Relaxed structures from a DFT study of Sb on Li's site in LiTaO3 (R3c)

They can include metastable forms and reference structures, such as a clean host or a free molecule. Learned potentials proposed many of the starting structures, and made any amorphous part.

A periodic cell (Li15O48SbTa16, charge +4), relaxed in r2SCAN:
80
Lattice="5.1374 -8.8982 0 -5.1374 -8.8982 0 -5.1374 -2.9661 -9.201" pbc="T T T"
Li -7.631 -16.262 -9.165
Li -2.646 -16.275 -9.167
Li -5.123 -11.949 -9.172
Sb 0.001 -11.866 -9.01
Ta -7.528 -10.309 -8.495
Ta -2.718 -10.263 -8.492
Ta -5.163 -6.123 -8.497
Ta -5.137 -14.83 -8.45
O -4.242 -19.561 -7.638
O -1.488 -11.692 -7.633
O -4.541 -4.339 -7.639
O -4.111 -16.15 -7.518
O -6.792 -15.053 -7.518
O -1.644 -15.036 -7.51
O -4.501 -13.278 -7.525
O -6.703 -11.703 -7.509
O -4.236 -10.56 -7.486
O -7.025 -8.844 -7.487
O -1.916 -8.85 -7.516
O -4.14 -7.288 -7.489
Li -5.127 -17.777 -6.937
Li -7.697 -13.357 -6.945
Li -2.584 -13.351 -6.937
Li -5.134 -8.895 -6.699
Ta -2.588 -16.31 -6.148
Ta -5.129 -11.888 -6.148
Ta -2.555 -7.398 -6.146
Ta 0.001 -11.866 -6.014
O -3.6 -17.652 -5.23
O -3.228 -14.783 -5.191
O -6.129 -13.2 -5.187
O -0.975 -13.229 -5.196
O -3.462 -12.088 -5.224
O -5.756 -10.338 -5.219
O -0.69 -10.338 -5.196
O -3.575 -8.716 -5.216
O -6.075 -7.633 -5.212
O -0.915 -7.608 -5.186
O -3.208 -5.849 -5.23
O -3.468 -3.127 -5.193
Li -5.136 -14.828 -4.655
Li -2.637 -10.366 -4.6
Li -7.654 -10.326 -4.603
Li -5.113 -5.996 -4.601
Ta -2.587 -13.4 -3.885
Ta -5.138 -8.898 -3.876
Ta -0.033 -8.856 -3.885
Ta -2.514 -4.438 -3.883
O -1.652 -18.02 -2.928
O -1.573 -14.667 -2.876
O -4.231 -13.541 -2.901
O 0.939 -13.527 -2.91
O -1.908 -11.842 -2.913
O -4.112 -10.215 -2.927
O 0.976 -10.22 -2.909
O -1.636 -9.097 -2.874
O -4.501 -7.352 -2.929
O 0.666 -7.361 -2.902
O -1.569 -5.789 -2.9
O -1.916 -2.925 -2.88
Li -2.516 -16.337 -2.32
Li -5.136 -11.808 -2.324
Li -2.61 -7.439 -2.327
Li 0.001 -11.862 -2.228
Ta 0.082 -14.74 -1.65
Ta -2.527 -10.498 -1.654
Ta 2.451 -10.359 -1.651
Ta 0.003 -5.935 -1.666
O -0.91 -16.269 -0.63
O -0.619 -13.31 -0.609
O -3.599 -11.695 -0.608
O 1.568 -11.679 -0.606
O -0.943 -10.6 -0.605
O -3.357 -8.871 -0.63
O 1.955 -8.825 -0.613
O -0.98 -7.289 -0.629
O -3.48 -6.167 -0.607
O 1.664 -6.102 -0.623
O -0.681 -4.404 -0.629
O -0.864 -1.556 -0.628

A periodic cell (Li15O48SbTa16, charge +2), relaxed in r2SCAN:
80
Lattice="5.1374 -8.8982 0 -5.1374 -8.8982 0 -5.1374 -2.9661 -9.201" pbc="T T T"
Li -7.666 -16.272 -9.147
Li -2.632 -16.298 -9.149
Li -5.119 -11.919 -9.149
Ta -7.551 -10.333 -8.48
Ta -2.699 -10.268 -8.478
Ta -5.182 -6.098 -8.481
Ta -5.144 -14.828 -8.431
O -4.212 -19.556 -7.652
O -4.563 -4.373 -7.654
O -1.513 -11.66 -7.644
O -4.127 -16.161 -7.496
O -1.651 -15.05 -7.464
O -6.804 -15.037 -7.496
O -4.487 -13.281 -7.502
O -6.692 -11.693 -7.464
O -4.256 -10.557 -7.47
O -7.018 -8.829 -7.477
O -1.936 -8.839 -7.474
O -4.145 -7.306 -7.473
Li -5.131 -17.809 -6.927
Li -2.56 -13.313 -6.935
Li -2.597 -4.444 -6.931
Li -5.14 -8.898 -6.723
Ta -2.582 -16.316 -6.133
Ta -5.135 -11.873 -6.133
Ta -0.004 -11.87 -6.125
Ta -2.572 -7.408 -6.132
O -1.018 -13.194 -5.264
O -0.648 -10.321 -5.269
O -3.481 -3.178 -5.268
O -3.574 -17.677 -5.223
O -3.24 -14.783 -5.19
O -6.128 -13.206 -5.189
O -3.462 -12.047 -5.217
O -5.763 -10.339 -5.165
O -3.577 -8.718 -5.163
O -6.084 -7.631 -5.157
O -0.917 -7.602 -5.191
O -3.249 -5.865 -5.222
Li -0.026 -14.838 -4.575
Li -2.566 -10.358 -4.589
Li -0.007 -5.932 -4.602
Li -2.551 -1.497 -4.585
Ta -2.595 -13.362 -3.894
Ta -0.008 -8.875 -3.895
Ta -2.553 -4.456 -3.895
Ta -5.144 -8.896 -3.822
O -1.961 -2.908 -2.956
O -1.546 -14.637 -2.947
O -4.229 -13.526 -2.905
O 0.912 -13.505 -2.932
O -1.886 -11.829 -2.936
O 0.963 -10.246 -2.929
O -1.635 -9.135 -2.949
O 0.665 -7.369 -2.913
O -1.589 -5.79 -2.909
O -1.64 -18.009 -2.841
O -4.138 -10.201 -2.835
O -4.51 -7.368 -2.846
Li -2.522 -16.292 -2.26
Li -2.581 -7.467 -2.268
Li -0.049 -2.927 -2.263
Li -0.003 -11.862 -2.232
Ta 0.033 -14.715 -1.614
Ta -2.49 -10.475 -1.618
Ta 2.448 -10.412 -1.615
Ta -0.008 -5.934 -1.633
O -1.124 -15.946 -0.619
O -0.652 -13.245 -0.61
O -3.586 -11.679 -0.591
O 1.519 -11.733 -0.608
O -0.882 -10.601 -0.601
O -2.98 -8.851 -0.623
O 1.956 -8.85 -0.597
O -0.938 -7.26 -0.592
O -3.509 -6.158 -0.59
O 1.607 -6.081 -0.59
O -0.687 -4.454 -0.599
O -1.048 -1.892 -0.618
Sb -5.134 -8.905 -0.096

A periodic cell (Li15O48SbTa16, charge +3, atomic moments summing to 0.8 μB), relaxed in r2SCAN:
80
Lattice="5.1374 -8.8982 0 -5.1374 -8.8982 0 -5.1374 -2.9661 -9.201" pbc="T T T"
Li -7.648 -16.265 -9.156
Li -2.634 -16.288 -9.159
Li -5.117 -11.933 -9.163
Sb 0.002 -11.865 -9.155
Ta -7.532 -10.321 -8.49
Ta -2.706 -10.261 -8.488
Ta -5.171 -6.114 -8.491
Ta -5.138 -14.829 -8.441
O -4.227 -19.565 -7.663
O -1.49 -11.676 -7.656
O -4.553 -4.35 -7.663
O -4.118 -16.156 -7.506
O -6.795 -15.044 -7.507
O -1.645 -15.049 -7.488
O -4.491 -13.281 -7.512
O -6.691 -11.696 -7.488
O -4.243 -10.56 -7.478
O -7.019 -8.837 -7.482
O -1.926 -8.843 -7.494
O -4.138 -7.296 -7.48
Li -5.124 -17.798 -6.951
Li -7.715 -13.349 -6.956
Li -2.567 -13.337 -6.952
Li -5.134 -8.896 -6.702
Ta -2.58 -16.314 -6.142
Ta -5.13 -11.879 -6.141
Ta 0.001 -11.867 -6.084
Ta -2.56 -7.406 -6.141
O -3.583 -17.666 -5.229
O -3.231 -14.782 -5.193
O -6.126 -13.203 -5.189
O -0.992 -13.211 -5.239
O -3.459 -12.066 -5.222
O -5.757 -10.339 -5.19
O -0.665 -10.33 -5.241
O -3.574 -8.716 -5.187
O -6.077 -7.633 -5.183
O -0.913 -7.604 -5.188
O -3.228 -5.858 -5.228
O -3.473 -3.153 -5.239
Li -5.135 -14.829 -4.647
Li -7.668 -10.358 -4.598
Li -2.602 -10.362 -4.595
Li -5.133 -5.969 -4.596
Ta -2.586 -13.38 -3.896
Ta -0.017 -8.868 -3.897
Ta -2.533 -4.448 -3.896
Ta -5.138 -8.898 -3.843
O -1.642 -18.016 -2.88
O -1.557 -14.649 -2.915
O -4.226 -13.532 -2.906
O 0.926 -13.514 -2.928
O -1.891 -11.836 -2.932
O -4.121 -10.209 -2.878
O 0.971 -10.236 -2.926
O -1.629 -9.119 -2.915
O -4.503 -7.361 -2.882
O 0.672 -7.368 -2.908
O -1.578 -5.79 -2.905
O -1.939 -2.92 -2.921
Li -2.512 -16.313 -2.295
Li -5.162 -11.817 -2.301
Li -2.592 -7.457 -2.301
Li 0.001 -11.861 -2.239
Ta 0.002 -5.935 -1.663
Ta 0.063 -14.724 -1.632
Ta -2.504 -10.491 -1.635
Ta 2.447 -10.386 -1.633
O -1.026 -16.082 -0.619
O -0.636 -13.276 -0.611
O -3.588 -11.69 -0.6
O 1.546 -11.71 -0.609
O -0.907 -10.601 -0.605
O -3.137 -8.863 -0.621
O 1.956 -8.838 -0.605
O -0.955 -7.275 -0.615
O -3.49 -6.159 -0.6
O 1.638 -6.089 -0.609
O -0.681 -4.432 -0.617
O -0.969 -1.749 -0.616

A periodic cell (Li37O114SbTa38, charge +4), relaxed in r2SCAN:
190
Lattice="7.706 10.3812 4.6005 12.8434 -1.483 -4.6005 -5.1374 11.8642 -4.6005" pbc="T T T"
Sb 7.707 10.385 -9.029
O 8.312 9.013 -7.662
O 6.217 10.546 -7.662
O 8.591 11.594 -7.662
Li 5.124 8.895 -6.89
Li 10.286 8.891 -6.892
Li 7.709 13.364 -6.889
Ta 10.311 5.938 -6.161
Ta 2.555 10.351 -6.161
Ta 10.255 14.861 -6.161
Ta 7.707 10.384 -6.034
O 9.622 7.488 -5.257
O 4.241 10.173 -5.258
O 9.257 13.491 -5.258
O 12.201 2.988 -5.218
O 9.277 4.619 -5.217
O 6.792 5.72 -5.232
O 11.931 5.725 -5.213
O 4.5 7.473 -5.234
O 6.724 9.03 -5.23
O 1.56 9.054 -5.212
O 11.831 9.062 -5.234
O -0.946 10.19 -5.218
O 9.371 10.21 -5.23
O 1.928 11.906 -5.217
O 7.026 11.912 -5.23
O 12.202 11.923 -5.23
O 4.126 13.508 -5.23
O 6.789 14.617 -5.234
O 11.913 14.627 -5.217
O 9.629 16.372 -5.213
O 11.865 17.974 -5.217
Li 10.295 3.014 -4.593
Li 2.563 7.411 -4.561
Li 12.852 7.415 -4.562
Li 0.031 11.826 -4.593
Li 7.704 16.324 -4.561
Li 12.794 16.31 -4.593
Li 7.716 7.391 -4.54
Li 5.11 11.871 -4.539
Li 10.293 11.888 -4.539
Ta 10.107 0.107 -3.937
Ta 7.738 4.449 -3.891
Ta 12.849 4.443 -3.865
Ta -0.01 8.899 -3.865
Ta 5.105 8.894 -3.864
Ta 10.297 8.875 -3.864
Ta 2.552 13.323 -3.892
Ta -2.394 13.442 -3.937
Ta 7.717 13.381 -3.863
Ta 12.83 13.378 -3.892
Ta 15.406 17.602 -3.937
Ta 10.279 17.808 -3.865
O 8.603 -0.17 -2.905
O 5.774 1.536 -2.933
O 10.931 1.511 -2.936
O 3.569 3.132 -2.928
O 8.712 3.111 -2.935
O 13.868 3.11 -2.935
O 6.058 4.25 -2.925
O 11.194 4.225 -2.934
O 3.216 5.996 -2.933
O 8.35 5.977 -2.928
O 13.486 5.969 -2.917
O 0.993 7.586 -2.917
O 6.139 7.585 -2.931
O 11.28 7.561 -2.924
O -1.673 8.685 -2.935
O 3.475 8.7 -2.924
O 8.63 8.687 -2.938
O 13.752 8.689 -2.933
O 0.629 10.443 -2.934
O 5.775 10.432 -2.939
O 10.914 10.425 -2.931
O 16.056 10.426 -2.928
O -1.59 12.028 -2.937
O 3.568 12.031 -2.928
O 8.714 12.033 -2.939
O 13.843 12.024 -2.924
O 0.906 13.15 -2.934
O 6.067 13.141 -2.931
O 11.202 13.144 -2.927
O 16.335 13.134 -2.932
O -1.881 14.884 -2.906
O 3.218 14.878 -2.925
O 8.364 14.89 -2.924
O 13.501 14.891 -2.935
O 16.399 16.438 -2.906
O 1.011 16.482 -2.933
O 6.152 16.467 -2.933
O 11.296 16.484 -2.934
O 3.495 17.593 -2.928
O 8.64 17.596 -2.916
O 13.779 17.614 -2.936
O 10.924 19.357 -2.935
Li 10.279 5.924 -2.289
Li 15.37 5.915 -2.28
Li 0.005 5.98 -2.28
Li 5.143 5.968 -2.268
Li 2.558 10.385 -2.29
Li 7.706 10.383 -2.272
Li 12.811 10.371 -2.269
Li 5.164 14.811 -2.268
Li 10.282 14.84 -2.29
Li 7.743 19.254 -2.28
Li 7.667 1.508 -2.227
Li 15.412 14.789 -2.217
Li 0.041 14.854 -2.227
Ta 0.077 3.074 -1.688
Ta 17.851 7.431 -1.687
Ta 5.191 20.645 -1.688
Ta 10.284 2.937 -1.593
Ta 5.169 3.022 -1.636
Ta 2.561 7.412 -1.571
Ta 7.707 7.418 -1.585
Ta 12.853 7.413 -1.571
Ta -0.031 11.874 -1.593
Ta 5.139 11.866 -1.585
Ta 10.274 11.867 -1.585
Ta 15.35 11.867 -1.636
Ta 2.6 16.262 -1.635
Ta 7.706 16.325 -1.57
Ta 12.866 16.338 -1.594
O 1.779 0.029 -0.651
O 4.13 1.603 -0.667
O 19.638 10.427 -0.651
O 17.1 11.677 -0.667
O 1.891 17.873 -0.667
O 1.704 20.696 -0.651
O 1.65 2.744 -0.621
O 6.773 2.75 -0.634
O 4.486 4.486 -0.614
O 9.623 4.479 -0.631
O 1.551 6.089 -0.632
O 6.688 6.102 -0.629
O 11.839 6.086 -0.629
O 4.207 7.211 -0.615
O 9.353 7.198 -0.625
O 14.504 7.2 -0.633
O 12.204 8.94 -0.615
O 1.918 8.954 -0.629
O 7.064 8.95 -0.637
O 17.351 8.96 -0.621
O 9.269 10.544 -0.637
O 14.425 10.544 -0.613
O 4.125 10.551 -0.624
O 11.924 11.643 -0.629
O 1.635 11.677 -0.63
O 6.787 11.657 -0.637
O 4.508 13.407 -0.63
O 9.642 13.403 -0.625
O 14.785 13.393 -0.635
O 1.562 15.01 -0.634
O 6.709 15.001 -0.614
O 11.862 14.996 -0.63
O 4.209 16.121 -0.613
O 9.362 16.112 -0.629
O 7.065 17.862 -0.632
O 4.118 19.449 -0.621
Li 5.145 8.911 -0.054
Li 10.261 8.901 -0.054
Li 7.713 13.337 -0.055
Li 7.677 4.449 -0.007
Li 2.562 4.506 0.029
Li 15.368 8.867 0.029
Li 12.86 13.324 -0.008
Li 2.582 13.375 -0.009
Li 5.188 17.777 0.028
Ta 5.135 5.934 0.721
Ta 10.259 5.864 0.667
Ta 2.516 10.432 0.667
Ta 7.706 10.384 0.697
Ta 12.845 10.381 0.721
Ta 5.138 14.835 0.721
Ta 10.344 14.854 0.666
O 3.487 5.721 1.683
O 10.933 7.432 1.674
O 5.78 7.472 1.7
O 3.537 9.065 1.674
O 8.712 9.058 1.661
O 13.854 9.061 1.683
O 6.056 10.177 1.661
O 11.192 10.172 1.701
O 8.352 11.917 1.661
O 6.147 13.508 1.7
O 8.649 14.654 1.674
O 5.779 16.369 1.683
Li 7.705 7.413 2.223
Li 5.134 11.87 2.224
Li 10.28 11.868 2.222

A periodic cell (Li37O114SbTa38, charge +2), relaxed in r2SCAN:
190
Lattice="7.706 10.3812 4.6005 12.8434 -1.483 -4.6005 -5.1374 11.8642 -4.6005" pbc="T T T"
O 8.294 8.979 -7.667
O 6.195 10.579 -7.664
O 8.63 11.595 -7.666
Li 5.14 8.912 -6.919
Li 10.268 8.899 -6.916
Li 7.71 13.347 -6.913
Ta 10.301 5.938 -6.168
Ta 2.56 10.359 -6.168
Ta 10.26 14.852 -6.167
Ta 7.707 10.383 -6.132
O 9.617 7.483 -5.253
O 6.712 9.052 -5.261
O 4.24 10.182 -5.254
O 9.36 10.188 -5.263
O 7.053 11.914 -5.263
O 9.266 13.488 -5.251
O 12.201 3.089 -5.247
O 9.282 4.62 -5.212
O 6.789 5.729 -5.225
O 11.932 5.756 -5.211
O 4.495 7.462 -5.218
O 1.587 9.04 -5.21
O 11.846 9.064 -5.217
O -0.859 10.142 -5.246
O 1.929 11.904 -5.215
O 12.199 11.917 -5.225
O 4.135 13.507 -5.224
O 6.782 14.628 -5.219
O 11.912 14.63 -5.214
O 9.604 16.358 -5.212
O 11.781 17.924 -5.244
Li 10.285 3.004 -4.572
Li 2.574 7.403 -4.561
Li 7.707 7.411 -4.561
Li 12.855 7.428 -4.561
Li 0.028 11.84 -4.572
Li 5.134 11.869 -4.561
Li 10.281 11.868 -4.561
Li 7.693 16.318 -4.561
Li 12.808 16.304 -4.572
Ta 10.149 0.11 -3.904
Ta 7.726 4.46 -3.888
Ta 12.847 4.462 -3.866
Ta 0.007 8.892 -3.866
Ta 5.121 8.902 -3.877
Ta 10.281 8.885 -3.877
Ta 2.566 13.326 -3.888
Ta -2.412 13.404 -3.904
Ta 7.715 13.363 -3.876
Ta 12.825 13.362 -3.888
Ta 15.382 17.636 -3.904
Ta 10.263 17.796 -3.866
O 8.582 -0.178 -2.912
O 5.78 1.542 -2.937
O 10.912 1.542 -2.905
O 3.565 3.125 -2.915
O 8.709 3.13 -2.923
O 13.852 3.121 -2.932
O 11.198 4.245 -2.916
O 6.058 4.264 -2.934
O 3.218 5.988 -2.931
O 8.352 5.987 -2.924
O 13.491 5.994 -2.923
O 1.011 7.571 -2.921
O 6.148 7.595 -2.93
O 11.27 7.574 -2.926
O -1.657 8.694 -2.934
O 3.49 8.703 -2.928
O 8.625 8.698 -2.933
O 13.758 8.697 -2.93
O 0.644 10.431 -2.917
O 5.786 10.432 -2.933
O 10.9 10.43 -2.932
O 16.064 10.428 -2.917
O -1.555 12.03 -2.903
O 3.575 12.023 -2.922
O 8.707 12.024 -2.931
O 13.83 12.017 -2.932
O 0.923 13.144 -2.924
O 6.07 13.129 -2.932
O 11.191 13.143 -2.923
O 16.327 13.138 -2.936
O -1.879 14.908 -2.912
O 3.23 14.872 -2.935
O 8.358 14.877 -2.928
O 13.487 14.881 -2.925
O 16.415 16.423 -2.91
O 1.011 16.474 -2.934
O 6.142 16.47 -2.929
O 11.277 16.478 -2.915
O 3.49 17.601 -2.916
O 8.617 17.59 -2.923
O 13.762 17.582 -2.904
O 10.924 19.34 -2.935
Li 10.272 5.935 -2.27
Li 15.374 5.912 -2.269
Li 0 5.977 -2.269
Li 5.141 5.957 -2.275
Li 2.571 10.383 -2.269
Li 7.706 10.382 -2.259
Li 12.821 10.374 -2.275
Li 5.156 14.817 -2.275
Li 10.274 14.829 -2.269
Li 7.744 19.26 -2.269
Li 7.683 1.503 -2.247
Li 0.027 14.842 -2.246
Li 15.407 14.803 -2.247
Ta 5.178 3.009 -1.617
Ta 10.275 2.967 -1.572
Ta 0.035 3.09 -1.641
Ta 2.569 7.418 -1.573
Ta 7.707 7.423 -1.576
Ta 12.843 7.415 -1.573
Ta 17.859 7.385 -1.642
Ta 0.001 11.866 -1.571
Ta 5.143 11.862 -1.576
Ta 10.27 11.863 -1.576
Ta 15.357 11.88 -1.616
Ta 2.586 16.259 -1.617
Ta 7.709 16.315 -1.573
Ta 12.844 16.316 -1.571
Ta 5.226 20.673 -1.641
O 2.158 0.044 -0.641
O 4.198 1.669 -0.607
O 1.629 2.74 -0.615
O 6.799 2.764 -0.634
O 4.486 4.505 -0.636
O 9.614 4.503 -0.622
O 1.571 6.104 -0.614
O 6.699 6.098 -0.632
O 11.833 6.087 -0.635
O 4.219 7.209 -0.633
O 9.354 7.215 -0.617
O 14.483 7.21 -0.616
O 17.368 8.944 -0.617
O 1.924 8.961 -0.637
O 7.072 8.95 -0.606
O 12.202 8.951 -0.634
O 4.14 10.542 -0.616
O 14.41 10.534 -0.634
O 9.268 10.55 -0.604
O 19.434 10.751 -0.64
O 1.661 11.674 -0.622
O 6.783 11.652 -0.606
O 11.923 11.654 -0.633
O 17.008 11.703 -0.607
O 4.5 13.401 -0.633
O 9.629 13.396 -0.618
O 14.76 13.409 -0.635
O 1.563 14.98 -0.633
O 6.702 14.993 -0.632
O 11.848 14.976 -0.62
O 4.226 16.114 -0.636
O 9.366 16.106 -0.636
O 1.915 17.78 -0.609
O 7.069 17.84 -0.616
O 4.127 19.469 -0.615
O 1.527 20.357 -0.642
Li 2.563 4.468 0.032
Li 7.694 4.455 0.023
Li 5.139 8.892 0.003
Li 10.282 8.904 0.003
Li 15.402 8.886 0.032
Li 12.847 13.336 0.023
Li 2.581 13.357 0.024
Li 7.7 13.352 0.004
Li 5.157 17.795 0.033
Ta 5.127 5.922 0.709
Ta 10.261 5.897 0.699
Ta 2.543 10.412 0.699
Ta 7.706 10.383 0.733
Ta 12.858 10.381 0.709
Ta 5.132 14.847 0.709
Ta 10.312 14.84 0.699
O 5.755 7.471 1.647
O 11.205 10.152 1.649
O 6.158 13.531 1.65
O 3.483 5.727 1.681
O 10.963 7.441 1.654
O 3.528 9.036 1.657
O 8.714 9.076 1.725
O 13.851 9.056 1.682
O 6.069 10.165 1.723
O 8.335 11.913 1.722
O 8.627 14.677 1.655
O 5.784 16.371 1.68
Li 7.668 7.429 2.31
Li 10.283 11.829 2.308
Li 5.166 11.892 2.312
Sb 7.71 10.381 4.517

A periodic cell (Li37O114SbTa38, charge +3, atomic moments summing to 0.8 μB), relaxed in r2SCAN:
190
Lattice="7.706 10.3812 4.6005 12.8434 -1.483 -4.6005 -5.1374 11.8642 -4.6005" pbc="T T T"
Sb 7.707 10.383 -9.17
O 8.301 9.002 -7.68
O 6.214 10.562 -7.681
O 8.608 11.588 -7.681
Li 5.135 8.9 -6.91
Li 10.277 8.897 -6.912
Li 7.709 13.352 -6.91
Ta 10.309 5.941 -6.16
Ta 2.56 10.351 -6.16
Ta 10.254 14.857 -6.16
Ta 7.708 10.383 -6.094
O 9.619 7.486 -5.254
O 6.719 9.041 -5.254
O 4.243 10.177 -5.254
O 9.365 10.198 -5.255
O 7.041 11.912 -5.255
O 9.262 13.488 -5.254
O 12.201 3.045 -5.233
O 9.278 4.622 -5.217
O 6.793 5.721 -5.229
O 11.935 5.744 -5.207
O 4.499 7.463 -5.223
O 1.576 9.043 -5.207
O 11.842 9.064 -5.222
O -0.895 10.163 -5.232
O 1.932 11.902 -5.214
O 12.202 11.92 -5.226
O 4.131 13.507 -5.224
O 6.784 14.624 -5.223
O 11.91 14.628 -5.213
O 9.613 16.365 -5.208
O 11.819 17.945 -5.232
Li 10.289 3.014 -4.58
Li 2.571 7.403 -4.56
Li 7.711 7.401 -4.551
Li 12.857 7.424 -4.56
Li 0.036 11.831 -4.579
Li 10.288 11.876 -4.55
Li 7.696 16.322 -4.559
Li 12.798 16.304 -4.58
Li 5.125 11.869 -4.55
Ta 10.127 0.113 -3.921
Ta 7.734 4.456 -3.885
Ta 12.849 4.454 -3.862
Ta 0.001 8.894 -3.862
Ta 5.114 8.898 -3.87
Ta 10.289 8.879 -3.87
Ta 2.561 13.323 -3.888
Ta -2.397 13.423 -3.92
Ta 7.718 13.371 -3.869
Ta 12.827 13.37 -3.888
Ta 15.392 17.614 -3.921
Ta 10.271 17.801 -3.862
O 8.595 -0.178 -2.904
O 5.779 1.54 -2.933
O 10.92 1.529 -2.924
O 3.566 3.128 -2.921
O 8.709 3.122 -2.927
O 13.859 3.116 -2.932
O 11.197 4.235 -2.922
O 6.058 4.258 -2.928
O 3.217 5.991 -2.931
O 8.354 5.982 -2.922
O 13.491 5.982 -2.918
O 1.003 7.576 -2.917
O 6.147 7.592 -2.933
O 11.277 7.567 -2.925
O -1.663 8.691 -2.932
O 3.484 8.701 -2.926
O 8.627 8.695 -2.936
O 13.757 8.692 -2.931
O 0.638 10.435 -2.923
O 5.784 10.431 -2.937
O 10.905 10.428 -2.933
O 16.062 10.426 -2.922
O -1.568 12.029 -2.923
O 3.573 12.025 -2.922
O 8.71 12.025 -2.935
O 13.838 12.018 -2.929
O 0.917 13.146 -2.928
O 6.07 13.131 -2.933
O 11.196 13.144 -2.923
O 16.332 13.135 -2.932
O -1.883 14.897 -2.905
O 3.226 14.876 -2.929
O 8.361 14.883 -2.926
O 13.493 14.883 -2.929
O 16.412 16.434 -2.904
O 1.012 16.477 -2.931
O 6.148 16.469 -2.931
O 11.287 16.481 -2.922
O 3.494 17.599 -2.92
O 8.628 17.594 -2.918
O 13.769 17.593 -2.924
O 10.926 19.346 -2.932
Li 10.278 5.931 -2.275
Li 15.376 5.91 -2.272
Li -0.001 5.977 -2.272
Li 5.141 5.963 -2.271
Li 2.566 10.383 -2.276
Li 7.707 10.382 -2.266
Li 12.817 10.371 -2.271
Li 5.162 14.814 -2.271
Li 10.277 14.834 -2.276
Li 7.746 19.26 -2.271
Li 7.678 1.504 -2.236
Li 0.033 14.846 -2.235
Li 15.412 14.801 -2.21
Ta 0.056 3.086 -1.663
Ta 17.853 7.405 -1.662
Ta 5.214 20.659 -1.662
Ta 5.174 3.017 -1.626
Ta 10.278 2.953 -1.579
Ta 2.565 7.415 -1.57
Ta 7.709 7.423 -1.579
Ta 12.849 7.413 -1.569
Ta -0.012 11.872 -1.579
Ta 5.143 11.862 -1.579
Ta 10.272 11.865 -1.58
Ta 15.353 11.872 -1.627
Ta 2.595 16.259 -1.626
Ta 7.709 16.321 -1.569
Ta 12.856 16.323 -1.58
O 1.997 0.036 -0.638
O 4.167 1.63 -0.637
O 1.642 2.745 -0.621
O 6.785 2.755 -0.633
O 4.484 4.494 -0.622
O 9.615 4.493 -0.625
O 1.561 6.098 -0.62
O 6.693 6.102 -0.63
O 11.835 6.088 -0.633
O 4.214 7.207 -0.625
O 9.355 7.21 -0.62
O 14.494 7.204 -0.621
O 12.207 8.947 -0.624
O 1.924 8.959 -0.634
O 7.07 8.95 -0.616
O 17.356 8.951 -0.621
O 4.136 10.544 -0.619
O 9.269 10.548 -0.615
O 14.421 10.538 -0.622
O 19.525 10.613 -0.639
O 11.924 11.646 -0.631
O 1.653 11.678 -0.625
O 6.785 11.654 -0.617
O 17.059 11.694 -0.638
O 4.507 13.404 -0.631
O 9.633 13.398 -0.621
O 14.777 13.4 -0.635
O 1.563 14.997 -0.633
O 6.704 14.998 -0.624
O 11.856 14.98 -0.624
O 4.22 16.121 -0.624
O 9.365 16.106 -0.634
O 1.898 17.828 -0.639
O 7.07 17.851 -0.622
O 4.126 19.456 -0.62
O 1.601 20.504 -0.639
Li 2.561 4.486 0.035
Li 7.684 4.452 0.011
Li 5.142 8.895 -0.019
Li 10.279 8.905 -0.019
Li 15.387 8.875 0.034
Li 7.702 13.349 -0.019
Li 12.856 13.327 0.009
Li 2.583 13.367 0.008
Li 5.175 17.788 0.034
Ta 5.13 5.927 0.716
Ta 10.261 5.884 0.686
Ta 2.534 10.421 0.686
Ta 7.708 10.384 0.72
Ta 12.855 10.38 0.716
Ta 5.135 14.843 0.716
Ta 10.326 14.844 0.686
O 3.484 5.719 1.684
O 10.954 7.439 1.662
O 5.764 7.469 1.671
O 3.533 9.045 1.663
O 8.714 9.069 1.701
O 13.859 9.059 1.684
O 6.066 10.17 1.7
O 11.204 10.159 1.672
O 8.343 11.914 1.699
O 6.154 13.524 1.671
O 8.635 14.668 1.662
O 5.78 16.374 1.683
Li 7.685 7.427 2.272
Li 10.278 11.842 2.271
Li 5.159 11.88 2.273
